Relaxed structures: AlB7P8

Hydrostatic pressure was applied to AlB7P8. The atoms and the lattice relaxed at each pressure.

AlB7P8 (Imm2), unstable to distortion according to a learned potential, relaxed in optB88-vdW (SIESTA):
{"group": "Imm2", "cell": {"a": 3.338, "b": 28.723, "c": 5.863}, "sites": [["Al", "2b", 0, 0.5, 0.9846], ["B", "2a", 0, 0, 0.9997], ["B", "4d", 0, 0.1244, 0.0026], ["B", "4d", 0, 0.25, 0.0012], ["B", "4d", 0, 0.3756, 0.0029], ["P", "2a", 0, 0, 0.6981], ["P", "2b", 0, 0.5, 0.6261], ["P", "4d", 0, 0.1243, 0.3352], ["P", "4d", 0, 0.25, 0.6686], ["P", "4d", 0, 0.3755, 0.3352]]}

AlB7P8 (Imm2), at 0.5 GPa, relaxed in PBE+D3(BJ) (VASP):
{"group": "Imm2", "cell": {"a": 3.266, "b": 26.98, "c": 5.757}, "sites": [["Al", "2b", 0, 0.5, 0.9805], ["B", "2a", 0, 0, 0.9994], ["B", "4d", 0, 0.124, 0.0028], ["B", "4d", 0, 0.25, 0.0026], ["B", "4d", 0, 0.3765, 0.0033], ["P", "2a", 0, 0, 0.6995], ["P", "2b", 0, 0.5, 0.6214], ["P", "4d", 0, 0.1233, 0.3352], ["P", "4d", 0, 0.25, 0.6705], ["P", "4d", 0, 0.3762, 0.3352]]}

AlB7P8 (Imm2), at 0.5 GPa, relaxed in optB88-vdW (SIESTA):
{"group": "Imm2", "cell": {"a": 3.334, "b": 28.267, "c": 5.856}, "sites": [["Al", "2b", 0, 0.5, 0.9833], ["B", "2a", 0, 0, 0.9987], ["B", "4d", 0, 0.1247, 0.0032], ["B", "4d", 0, 0.25, 0.001], ["B", "4d", 0, 0.3754, 0.0036], ["P", "2a", 0, 0, 0.6971], ["P", "2b", 0, 0.5, 0.6248], ["P", "4d", 0, 0.1244, 0.3358], ["P", "4d", 0, 0.25, 0.6685], ["P", "4d", 0, 0.3754, 0.3359]]}

AlB7P8 (Imm2), at 1 GPa, relaxed in PBE+D3(BJ) (VASP):
{"group": "Imm2", "cell": {"a": 3.262, "b": 26.631, "c": 5.752}, "sites": [["Al", "2b", 0, 0.5, 0.9798], ["B", "2a", 0, 0, 0.999], ["B", "4d", 0, 0.1242, 0.003], ["B", "4d", 0, 0.25, 0.0028], ["B", "4d", 0, 0.3764, 0.0035], ["P", "2a", 0, 0, 0.6992], ["P", "2b", 0, 0.5, 0.6208], ["P", "4d", 0, 0.1234, 0.3353], ["P", "4d", 0, 0.2499, 0.6707], ["P", "4d", 0, 0.3761, 0.3354]]}

AlB7P8 (Imm2), at 1 GPa, relaxed in optB88-vdW (SIESTA):
{"group": "Imm2", "cell": {"a": 3.33, "b": 27.868, "c": 5.851}, "sites": [["Al", "2b", 0, 0.5, 0.9823], ["B", "2a", 0, 0, 0.9979], ["B", "4d", 0, 0.1249, 0.003], ["B", "4d", 0, 0.25, 0.0023], ["B", "4d", 0, 0.3752, 0.0034], ["P", "2a", 0, 0, 0.6964], ["P", "2b", 0, 0.5, 0.6238], ["P", "4d", 0, 0.1245, 0.3356], ["P", "4d", 0, 0.25, 0.6699], ["P", "4d", 0, 0.3752, 0.3356]]}

AlB7P8 (Imm2), at 1.5 GPa, relaxed in PBE+D3(BJ) (VASP):
{"group": "Imm2", "cell": {"a": 3.258, "b": 26.32, "c": 5.748}, "sites": [["Al", "2b", 0, 0.5, 0.9789], ["B", "2a", 0, 0, 0.9983], ["B", "4d", 0, 0.1244, 0.0029], ["B", "4d", 0, 0.2499, 0.0037], ["B", "4d", 0, 0.3763, 0.0034], ["P", "2a", 0, 0, 0.6986], ["P", "2b", 0, 0.5, 0.6199], ["P", "4d", 0, 0.1234, 0.3352], ["P", "4d", 0, 0.2499, 0.6716], ["P", "4d", 0, 0.376, 0.3353]]}

AlB7P8 (Imm2), at 1.5 GPa, relaxed in optB88-vdW (SIESTA):
{"group": "Imm2", "cell": {"a": 3.326, "b": 27.532, "c": 5.845}, "sites": [["Al", "2b", 0, 0.5, 0.9816], ["B", "2a", 0, 0, 0.9974], ["B", "4d", 0, 0.125, 0.0031], ["B", "4d", 0, 0.25, 0.0026], ["B", "4d", 0, 0.3752, 0.0036], ["P", "2a", 0, 0, 0.6959], ["P", "2b", 0, 0.5, 0.6231], ["P", "4d", 0, 0.1244, 0.3358], ["P", "4d", 0, 0.25, 0.6702], ["P", "4d", 0, 0.3752, 0.3358]]}
